Relaxed structures: InGa3PSb3

In InGa3PSb3, one Sb atom in 12 (next to 3 Ga and 1 In) was replaced by Ge or As. All runs used one cell of 32 atoms, in which the atoms and the lattice relaxed.

InGa3PSb3 (P1), relaxed in PBEsol:
32
Lattice="-7.1274 -6.4008 -0.0087 -5.8396 2.1326 -7.2923 1.2881 -8.5356 -7.2862" pbc="T T T"
Ga -8.505 -10.669 -12.765
Sb -5.901 -6.403 -12.31
Ga -5.307 -8.537 -10.81
Ga -5.307 -4.269 -10.809
Sb -9.802 -10.67 -10.533
Sb -2.675 -8.537 -10.525
Sb -9.802 -6.403 -10.532
In -8.837 -8.537 -9.097
In -1.709 -6.403 -9.089
In -8.837 -4.269 -9.097
P -6.341 -12.803 -8.631
P -6.341 -8.536 -8.63
P -6.341 -4.269 -8.63
Ga -5.873 -10.669 -7.426
Ga -5.873 -6.402 -7.425
Ga -5.873 -2.135 -7.425
Sb -3.299 -10.668 -6.828
Sb -3.299 -6.401 -6.827
Sb -10.427 -4.267 -6.834
Sb -3.299 -2.134 -6.826
Ga -2.666 -8.534 -5.472
Ga -9.793 -6.401 -5.479
Ga -2.666 -4.267 -5.471
Sb -7.189 -10.669 -5.025
Sb -7.189 -6.401 -5.025
Sb -7.189 -2.134 -5.024
Ga -6.595 -8.535 -3.525
Ga -6.595 -4.268 -3.524
Sb -3.963 -4.268 -3.239
In -2.997 -2.135 -1.804
P -0.501 -2.134 -1.337
Ga -7.161 -6.401 -0.14

Ge substituting for Sb (next to 3 Ga and 1 In) in InGa3PSb3 (P1), 1 in 12, relaxed in r2SCAN:
32
Lattice="-7.1521 -6.3567 -0.017 -5.8713 2.1213 -7.3061 1.2742 -8.466 -7.2761" pbc="T T T"
Ga -8.592 -10.725 -12.865
Sb -5.919 -6.348 -12.34
Ga -5.353 -8.466 -10.819
Ga -5.355 -4.245 -10.803
Sb -9.862 -10.593 -10.587
Sb -2.709 -8.474 -10.572
Sb -9.859 -6.307 -10.543
In -8.899 -8.466 -9.105
In -1.719 -6.353 -9.086
In -8.967 -4.229 -8.913
P -6.367 -12.71 -8.637
P -6.391 -8.463 -8.641
P -6.414 -4.234 -8.637
Ga -5.897 -10.588 -7.442
Ga -5.919 -6.34 -7.417
Ga -5.902 -2.122 -7.431
Sb -3.33 -10.611 -6.805
Sb -3.335 -6.354 -6.829
Ge -10.51 -4.237 -6.834
Sb -3.332 -2.091 -6.808
Ga -9.866 -6.208 -5.586
Ga -2.653 -8.472 -5.457
Ga -2.665 -4.228 -5.46
Sb -7.261 -2.119 -5.053
Sb -7.216 -10.598 -5.036
Sb -7.263 -6.344 -5.038
Ga -6.624 -8.47 -3.534
Ga -6.61 -4.222 -3.544
Sb -3.979 -4.267 -3.228
In -2.993 -2.108 -1.793
P -0.489 -2.114 -1.332
Ga -7.015 -6.357 -0.129

Ge substituting for Sb (next to 3 Ga and 1 In) in InGa3PSb3 (P1), 1 in 12, relaxed in PBEsol:
32
Lattice="-7.125 -6.3317 -0.0173 -5.85 2.1135 -7.2767 1.268 -8.4315 -7.2446" pbc="T T T"
Ga -8.559 -10.681 -12.814
Sb -5.892 -6.322 -12.292
Ga -5.337 -8.43 -10.77
Ga -5.338 -4.228 -10.755
Sb -9.826 -10.547 -10.543
Sb -2.701 -8.443 -10.527
Sb -9.826 -6.275 -10.497
In -8.864 -8.428 -9.067
In -1.712 -6.326 -9.053
In -8.924 -4.21 -8.874
P -6.345 -12.66 -8.596
P -6.369 -8.427 -8.599
P -6.389 -4.216 -8.596
Ga -5.881 -10.545 -7.413
Ga -5.901 -6.315 -7.386
Ga -5.884 -2.113 -7.401
Sb -3.32 -10.568 -6.777
Sb -3.324 -6.329 -6.807
Ge -10.477 -4.22 -6.813
Sb -3.32 -2.082 -6.78
Ga -9.826 -6.182 -5.565
Ga -2.641 -8.436 -5.435
Ga -2.652 -4.212 -5.438
Sb -7.183 -10.557 -5.015
Sb -7.235 -6.32 -5.016
Sb -7.232 -2.108 -5.033
Ga -6.604 -8.438 -3.516
Ga -6.59 -4.205 -3.527
Sb -3.966 -4.255 -3.212
In -2.98 -2.102 -1.786
P -0.489 -2.105 -1.32
Ga -6.999 -6.332 -0.137

As substituting for Sb (next to 3 Ga and 1 In) in InGa3PSb3 (P1), 1 in 12, relaxed in r2SCAN:
32
Lattice="-7.1199 -6.3914 -0.0056 -5.8307 2.1301 -7.2889 1.2892 -8.5224 -7.2843" pbc="T T T"
Ga -8.539 -10.769 -12.834
Sb -5.865 -6.392 -12.309
Ga -5.312 -8.533 -10.812
Ga -5.313 -4.269 -10.784
Sb -9.788 -10.692 -10.559
Sb -2.67 -8.508 -10.572
Sb -9.787 -6.373 -10.515
In -8.845 -8.547 -9.117
In -1.693 -6.413 -9.072
In -8.91 -4.261 -8.977
P -6.298 -12.797 -8.619
P -6.342 -8.525 -8.631
P -6.372 -4.262 -8.607
Ga -5.851 -10.652 -7.424
Ga -5.868 -6.39 -7.413
Ga -5.858 -2.136 -7.411
Sb -3.282 -10.674 -6.821
Sb -3.294 -6.391 -6.814
As -10.428 -4.261 -6.825
Sb -3.288 -2.11 -6.817
Ga -9.816 -6.276 -5.555
Ga -2.644 -8.528 -5.458
Ga -2.657 -4.254 -5.446
Sb -7.172 -10.659 -5.019
Sb -7.207 -6.369 -5.031
Sb -7.217 -2.147 -5.035
Ga -6.589 -8.514 -3.536
Ga -6.564 -4.252 -3.523
Sb -3.939 -4.255 -3.2
In -2.969 -2.086 -1.805
P -0.461 -2.114 -1.328
Ga -7.032 -6.39 -0.105

As substituting for Sb (next to 3 Ga and 1 In) in InGa3PSb3 (P1), 1 in 12, relaxed in PBEsol:
32
Lattice="-7.093 -6.3652 -0.0061 -5.8088 2.1208 -7.2585 1.2842 -8.4879 -7.2546" pbc="T T T"
Ga -8.508 -10.725 -12.784
Sb -5.839 -6.366 -12.26
Ga -5.298 -8.499 -10.764
Ga -5.297 -4.253 -10.734
Sb -9.754 -10.651 -10.515
Sb -2.664 -8.475 -10.528
Sb -9.754 -6.346 -10.47
In -8.808 -8.513 -9.082
In -1.68 -6.389 -9.036
In -8.871 -4.244 -8.941
P -6.273 -12.746 -8.58
P -6.319 -8.49 -8.59
P -6.349 -4.246 -8.565
Ga -5.831 -10.609 -7.397
Ga -5.85 -6.366 -7.384
Ga -5.838 -2.128 -7.381
Sb -3.269 -10.629 -6.799
Sb -3.282 -6.364 -6.792
As -10.39 -4.244 -6.804
Sb -3.274 -2.102 -6.793
Ga -9.778 -6.25 -5.534
Ga -2.632 -8.493 -5.437
Ga -2.645 -4.238 -5.423
Sb -7.141 -10.618 -5
Sb -7.179 -6.343 -5.011
Sb -7.19 -2.138 -5.015
Ga -6.569 -8.48 -3.52
Ga -6.543 -4.234 -3.507
Sb -3.926 -4.237 -3.184
In -2.95 -2.076 -1.799
P -0.457 -2.106 -1.317
Ga -7.008 -6.364 -0.109
